Crystal record: Ca2Mg4TeS5 (C2/m)

This crystal was modelled from CaMg2S3 (P-3m1) by replacing 16.7% of the S by Te in an ordered pattern.

How was it computed?
The geometry is from PBEsol (our DFT code, 420 eV cutoff) under symmetry constraints. Single-point runs followed with the hybrid HSE06 (our DFT code). Values from r2SCAN (our DFT code) follow a separate relaxation.

Computing times, on virtual CPUs of a shared AMD EPYC server
Method | k-points | One run
PBEsol (our DFT code) | 6×6×6 | 94 s on 1 CPU
r2SCAN (our DFT code) | 6×6×6 | 50 s on 1 CPU
HSE06 (our DFT code) | 4×4×4 | 75 s on 2 CPUs
DSH (our DFT code) | 4×4×4 | 2.2 min on 2 CPUs
One run is the wall time to compute the 12-atom cell from scratch, at fixed geometry with those k-points, plus any analysis of its bands, orbitals and charges, which differs between methods. One run of DSH (our DFT code) leaves out the run for its permittivity.

Spin-orbit coupling is left out of the properties listed below, though the crystal holds Te. The formation energy's elemental references include the S8 molecule.

What does the calculation predict?
Method | Band gap (eV) | Formation energy (eV/atom) | Volume per atom (Å³) | Mean static permittivity
PBEsol | 1.58 | −1.580 | 20.38 | 16.8
HSE06 | 2.51 | n/a | n/a | n/a
r2SCAN | 2.15 | −1.783 | 20.83 | 17.3

In PBEsol the gap is nearly direct in this ordered cell; the valence edge is mainly Te p; the conduction edge is mainly Ca d. GAM in the program VASP disagrees on the formation energy, giving −1.079 eV/atom.

What is known of its stability?
At 0 K, PBEsol finds no imaginary vibration at the zone centre. Its PBEsol energy of mixing from CaMg2S3 and CaMg2Te3 in the P-3m1 structure is +35 meV/atom.

Where are the atoms?
data_Ca2Mg4TeS5
_symmetry_space_group_name_H-M 'C2/m'
_symmetry_Int_Tables_number 12
_cell_length_a 20.012
_cell_length_b 3.864
_cell_length_c 6.713
_cell_angle_alpha 90
_cell_angle_beta 109.59
_cell_angle_gamma 90
loop_
_atom_site_label
_atom_site_fract_x
_atom_site_fract_y
_atom_site_fract_z
Mg1 0.0834 0 0.734
Mg2 0.5879 0 0.275
Te1 0 0 0
S1 0 0.5 0.5
S2 0.1626 0 0.5001
S3 0.3399 0 0.0114
Ca1 0.247 0 0.2391